Relaxed structures: InGaAl2Sb4

In InGaAl2Sb4, a fraction x of the Al atoms was replaced by B. Every composition used one cell of 8 atoms with 2 of these sites, and the atoms and the lattice relaxed.

InGaAl2Sb4 (Cm), relaxed in PBE:
{"group": "Cm", "cell": {"a": 16.598, "b": 4.455, "c": 7.72, "beta": 117.7}, "sites": [["Al", "2a", 0, 0, 0.665], ["Al", "2a", 0.253, 0, 0.5853], ["Ga", "2a", 0.2467, 0.5, 0.0804], ["In", "2a", 0.4987, 0, 0.1673], ["Sb", "2a", 0.0624, 0.5, 0.8851], ["Sb", "2a", 0.0697, 0, 0.4146], ["Sb", "2a", 0.3055, 0, 0.9739], ["Sb", "2a", 0.3137, 0.5, 0.478]]}

InGaB2Sb4 (Cm), relaxed in r2SCAN:
{"group": "Cm", "cell": {"a": 14.96, "b": 4.051, "c": 7.187, "beta": 115.83}, "sites": [["B", "2a", 0.2583, 0, 0.6023], ["B", "2a", 0.4957, 0.5, 0.6531], ["Ga", "2a", 0.2394, 0.5, 0.0779], ["In", "2a", 0.0055, 0.5, 0.1737], ["Sb", "2a", 0.0478, 0.5, 0.8405], ["Sb", "2a", 0.0828, 0, 0.4511], ["Sb", "2a", 0.3043, 0, 0.952], ["Sb", "2a", 0.3161, 0.5, 0.4992]]}
